Relaxed structures: VNi2Al3

In VNi2Al3, every V atom was replaced by Mo or W. Each began in the structure of VNi2Al3, and the atoms and the lattice relaxed within its symmetry.

VNi2Al3 (P4/mmm), relaxed in optB88-vdW (VASP):
{"group": "P4/mmm", "cell": {"a": 2.793, "c": 9.825}, "sites": [["Al", "1d", 0.5, 0.5, 0.5], ["Al", "2h", 0.5, 0.5, 0.1913], ["Ni", "2g", 0, 0, 0.3451], ["V", "1a", 0, 0, 0]]}

VNi2Al3 (P4/mmm), relaxed in OFR2 (VASP):
{"group": "P4/mmm", "cell": {"a": 2.766, "c": 9.751}, "sites": [["Al", "1d", 0.5, 0.5, 0.5], ["Al", "2h", 0.5, 0.5, 0.192], ["Ni", "2g", 0, 0, 0.3453], ["V", "1a", 0, 0, 0]]}

MoNi2Al3 (P4/mmm), relaxed in PBEsol (our DFT code):
{"group": "P4/mmm", "cell": {"a": 2.76, "c": 10.068}, "sites": [["Al", "1d", 0.5, 0.5, 0.5], ["Al", "2h", 0.5, 0.5, 0.1995], ["Mo", "1a", 0, 0, 0], ["Ni", "2g", 0, 0, 0.35]]}

MoNi2Al3 (P4/mmm), relaxed in optB88-vdW (VASP):
{"group": "P4/mmm", "cell": {"a": 2.782, "c": 10.165}, "sites": [["Al", "1d", 0.5, 0.5, 0.5], ["Al", "2h", 0.5, 0.5, 0.1994], ["Mo", "1a", 0, 0, 0], ["Ni", "2g", 0, 0, 0.3499]]}

MoNi2Al3 (P4/mmm), relaxed in OFR2 (VASP):
{"group": "P4/mmm", "cell": {"a": 2.754, "c": 10.101}, "sites": [["Al", "1d", 0.5, 0.5, 0.5], ["Al", "2h", 0.5, 0.5, 0.2001], ["Mo", "1a", 0, 0, 0], ["Ni", "2g", 0, 0, 0.3504]]}

WNi2Al3 (P4/mmm), relaxed in PBEsol (our DFT code):
{"group": "P4/mmm", "cell": {"a": 2.754, "c": 10.149}, "sites": [["Al", "1d", 0.5, 0.5, 0.5], ["Al", "2h", 0.5, 0.5, 0.2006], ["Ni", "2g", 0, 0, 0.3511], ["W", "1a", 0, 0, 0]]}

WNi2Al3 (P4/mmm), relaxed in optB88-vdW (VASP):
{"group": "P4/mmm", "cell": {"a": 2.774, "c": 10.248}, "sites": [["Al", "1d", 0.5, 0.5, 0.5], ["Al", "2h", 0.5, 0.5, 0.2002], ["Ni", "2g", 0, 0, 0.3509], ["W", "1a", 0, 0, 0]]}

WNi2Al3 (P4/mmm), relaxed in OFR2 (VASP):
{"group": "P4/mmm", "cell": {"a": 2.749, "c": 10.155}, "sites": [["Al", "1d", 0.5, 0.5, 0.5], ["Al", "2h", 0.5, 0.5, 0.2007], ["Ni", "2g", 0, 0, 0.3512], ["W", "1a", 0, 0, 0]]}
